Relaxed structures: Mo6CoPt

One point defect at a time was put into Mo6CoPt: Co vacancy; Mo-on-Co antisite. The perfect cell has 32 atoms. Its lattice was held, and the atoms relaxed.

A neutral Co vacancy in Mo6CoPt (P4/mmm), 32-atom cell, spin-polarized, relaxed in r2SCAN:
{"group": "I4/mmm", "cell": {"a": 7.832, "c": 15.447}, "sites": [["Co", "2b", 0, 0, 0.5], ["Co", "4c", 0, 0.5, 0], ["Mo", "8f", 0.25, 0.25, 0.25], ["Mo", "8h", 0.2479, 0.2479, 0.5], ["Mo", "16n", 0, 0.2489, 0.3779], ["Mo", "16n", 0, 0.2497, 0.1202], ["Pt", "4d", 0, 0.5, 0.25], ["Pt", "4e", 0, 0, 0.2487]]}

A neutral Co vacancy in Mo6CoPt (P4/mmm), 32-atom cell, spin-polarized, relaxed in PBEsol:
{"group": "I4/mmm", "cell": {"a": 7.78, "c": 15.383}, "sites": [["Co", "2b", 0, 0, 0.5], ["Co", "4c", 0, 0.5, 0], ["Mo", "8f", 0.25, 0.25, 0.25], ["Mo", "8h", 0.2474, 0.2474, 0.5], ["Mo", "16n", 0, 0.2489, 0.1195], ["Mo", "16n", 0, 0.2503, 0.3792], ["Pt", "4d", 0, 0.5, 0.25], ["Pt", "4e", 0, 0, 0.25]]}

A neutral Mo-on-Co antisite in Mo6CoPt (P4/mmm), 32-atom cell, spin-polarized, relaxed in r2SCAN:
{"group": "I4/mmm", "cell": {"a": 7.832, "c": 15.447}, "sites": [["Co", "2b", 0, 0, 0.5], ["Co", "4c", 0, 0.5, 0], ["Mo", "2a", 0, 0, 0], ["Mo", "8f", 0.25, 0.25, 0.25], ["Mo", "8h", 0.2346, 0.2346, 0.5], ["Mo", "16n", 0, 0.2444, 0.3746], ["Mo", "16n", 0, 0.2584, 0.1184], ["Pt", "4d", 0, 0.5, 0.25], ["Pt", "4e", 0, 0, 0.2424]]}

A neutral Mo-on-Co antisite in Mo6CoPt (P4/mmm), 32-atom cell, spin-polarized, relaxed in PBEsol:
{"group": "I4/mmm", "cell": {"a": 7.78, "c": 15.383}, "sites": [["Co", "2b", 0, 0, 0.5], ["Co", "4c", 0, 0.5, 0], ["Mo", "2a", 0, 0, 0], ["Mo", "8f", 0.25, 0.25, 0.25], ["Mo", "8h", 0.2373, 0.2373, 0.5], ["Mo", "16n", 0, 0.2462, 0.3763], ["Mo", "16n", 0, 0.2568, 0.1195], ["Pt", "4d", 0, 0.5, 0.25], ["Pt", "4e", 0, 0, 0.245]]}
